Relaxed structures: PbSnI4

In PbSnI4, every I atom was replaced by Cl or Br. Each began in the structure of PbSnI4, and the atoms and the lattice relaxed within its symmetry.

PbSnI4 (R-3m), relaxed in LDA (CP2K):
{"group": "R-3m", "cell": {"a": 4.42, "c": 41.194}, "sites": [["I", "6c", 0, 0, 0.122], ["I", "6c", 0, 0, 0.2876], ["Pb", "3a", 0, 0, 0], ["Sn", "3b", 0, 0, 0.5]]}

PbSnCl4 (R-3m), unstable to distortion according to a learned potential, relaxed in LDA (CP2K):
{"group": "R-3m", "cell": {"a": 4.264, "c": 31.215}, "sites": [["Cl", "6c", 0, 0, 0.1215], ["Cl", "6c", 0, 0, 0.2871], ["Pb", "3a", 0, 0, 0], ["Sn", "3b", 0, 0, 0.5]]}

PbSnBr4 (R-3m), relaxed in LDA (CP2K):
{"group": "R-3m", "cell": {"a": 4.267, "c": 36.424}, "sites": [["Br", "6c", 0, 0, 0.1214], ["Br", "6c", 0, 0, 0.2871], ["Pb", "3a", 0, 0, 0], ["Sn", "3b", 0, 0, 0.5]]}
